Relaxed structures: Sc3BN4

Hydrostatic pressure was applied to Sc3BN4. The atoms and the lattice relaxed at each pressure.

Sc3BN4 (Pm), at 3 GPa, relaxed in PBEsol (GPAW):
{"group": "Pm", "cell": {"a": 4.53, "b": 3.564, "c": 11.536, "beta": 91.33}, "sites": [["B", "1a", 0.955, 0, 0.418], ["B", "1b", 0.9824, 0.5, 0.2067], ["N", "1a", 0.0584, 0, 0.5434], ["N", "1a", 0.1041, 0, 0.1185], ["N", "1a", 0.5736, 0, 0.9226], ["N", "1a", 0.6415, 0, 0.3965], ["N", "1b", 0.0593, 0.5, 0.3343], ["N", "1b", 0.0671, 0.5, 0.8296], ["N", "1b", 0.5587, 0.5, 0.6508], ["N", "1b", 0.6795, 0.5, 0.1701], ["Sc", "1a", 0.0628, 0, 0.9334], ["Sc", "1a", 0.5357, 0, 0.5631], ["Sc", "1a", 0.5674, 0, 0.1023], ["Sc", "1b", 0.0437, 0.5, 0.649], ["Sc", "1b", 0.5138, 0.5, 0.328], ["Sc", "1b", 0.5572, 0.5, 0.8335]]}

Sc3BN4 (Pm), at 6 GPa, relaxed in PBEsol (GPAW):
{"group": "Pm", "cell": {"a": 4.519, "b": 3.501, "c": 11.529, "beta": 91.21}, "sites": [["B", "1a", 0.9586, 0, 0.4154], ["B", "1b", 0.9866, 0.5, 0.2054], ["N", "1a", 0.059, 0, 0.5422], ["N", "1a", 0.1041, 0, 0.1219], ["N", "1a", 0.5726, 0, 0.9239], ["N", "1a", 0.6424, 0, 0.3962], ["N", "1b", 0.0579, 0.5, 0.3348], ["N", "1b", 0.0662, 0.5, 0.8303], ["N", "1b", 0.5593, 0.5, 0.6518], ["N", "1b", 0.6818, 0.5, 0.1701], ["Sc", "1a", 0.0607, 0, 0.9349], ["Sc", "1a", 0.5355, 0, 0.5617], ["Sc", "1a", 0.5649, 0, 0.1022], ["Sc", "1b", 0.0431, 0.5, 0.6493], ["Sc", "1b", 0.5116, 0.5, 0.3267], ["Sc", "1b", 0.5557, 0.5, 0.8329]]}

Sc3BN4 (Pm), at 9 GPa, relaxed in PBEsol (GPAW):
{"group": "Pm", "cell": {"a": 4.507, "b": 3.446, "c": 11.524, "beta": 91.18}, "sites": [["B", "1a", 0.9608, 0, 0.4135], ["B", "1b", 0.9905, 0.5, 0.2047], ["N", "1a", 0.0587, 0, 0.5414], ["N", "1a", 0.1056, 0, 0.1248], ["N", "1a", 0.5721, 0, 0.9249], ["N", "1a", 0.6426, 0, 0.396], ["N", "1b", 0.0565, 0.5, 0.3355], ["N", "1b", 0.0655, 0.5, 0.8309], ["N", "1b", 0.5591, 0.5, 0.6526], ["N", "1b", 0.6846, 0.5, 0.1701], ["Sc", "1a", 0.0594, 0, 0.9362], ["Sc", "1a", 0.5345, 0, 0.5604], ["Sc", "1a", 0.5639, 0, 0.1019], ["Sc", "1b", 0.0421, 0.5, 0.6496], ["Sc", "1b", 0.5094, 0.5, 0.3252], ["Sc", "1b", 0.5546, 0.5, 0.8322]]}
